Relaxed structures: In3AlP2As2

Biaxial strain was applied to In3AlP2As2 in the (100) plane. Positive strain is tensile. Indices refer to the conventional cell of the ordered crystal (Cm). The atoms and the rest of the lattice relaxed, so that the only stress is the imposed one.

In3AlP2As2 (Cm), +1.5% biaxial strain in the (100) plane, relaxed in PBEsol (GPAW):
{"group": "Cm", "cell": {"a": 13.632, "b": 4.209, "c": 7.305, "beta": 100.33}, "sites": [["Al", "2a", 0.4987, 0.5, 0.0065], ["As", "2a", 0.0612, 0, 0.7043], ["As", "2a", 0.3086, 0, 0.4347], ["In", "2a", 0.0039, 0.5, 0.4931], ["In", "2a", 0.2447, 0.5, 0.2374], ["In", "2a", 0.2569, 0, 0.7632], ["P", "2a", 0.0539, 0.5, 0.1669], ["P", "2a", 0.3221, 0.5, 0.9438]]}

In3AlP2As2 (Cm), +3% biaxial strain in the (100) plane, relaxed in PBEsol (GPAW):
{"group": "Cm", "cell": {"a": 13.526, "b": 4.271, "c": 7.413, "beta": 100.56}, "sites": [["Al", "2a", 0.4994, 0.5, 0.0066], ["As", "2a", 0.0602, 0, 0.7035], ["As", "2a", 0.3076, 0, 0.4346], ["In", "2a", 0.0047, 0.5, 0.4934], ["In", "2a", 0.2459, 0.5, 0.2381], ["In", "2a", 0.2577, 0, 0.7635], ["P", "2a", 0.0533, 0.5, 0.167], ["P", "2a", 0.3212, 0.5, 0.9433]]}

In3AlP2As2 (Cm), +4.5% biaxial strain in the (100) plane, relaxed in PBEsol (GPAW):
{"group": "Cm", "cell": {"a": 13.427, "b": 4.333, "c": 7.521, "beta": 100.78}, "sites": [["Al", "2a", 0.0001, 0, 0.0066], ["As", "2a", 0.0591, 0, 0.7028], ["As", "2a", 0.3065, 0, 0.4344], ["In", "2a", 0.0054, 0.5, 0.4938], ["In", "2a", 0.2471, 0.5, 0.2386], ["In", "2a", 0.2585, 0, 0.7638], ["P", "2a", 0.0527, 0.5, 0.1671], ["P", "2a", 0.3205, 0.5, 0.9429]]}

In3AlP2As2 (Cm), +4.5% biaxial strain in the (100) plane, other dimensions held, relaxed in PBEsol (GPAW):
{"group": "Cm", "cell": {"a": 13.763, "b": 4.333, "c": 7.521, "beta": 100.55}, "sites": [["Al", "2a", 0.4989, 0.5, 0.006], ["As", "2a", 0.0606, 0, 0.7033], ["As", "2a", 0.3078, 0, 0.4344], ["In", "2a", 0.004, 0.5, 0.4938], ["In", "2a", 0.2459, 0.5, 0.2382], ["In", "2a", 0.2574, 0, 0.7632], ["P", "2a", 0.0539, 0.5, 0.1677], ["P", "2a", 0.3214, 0.5, 0.9434]]}
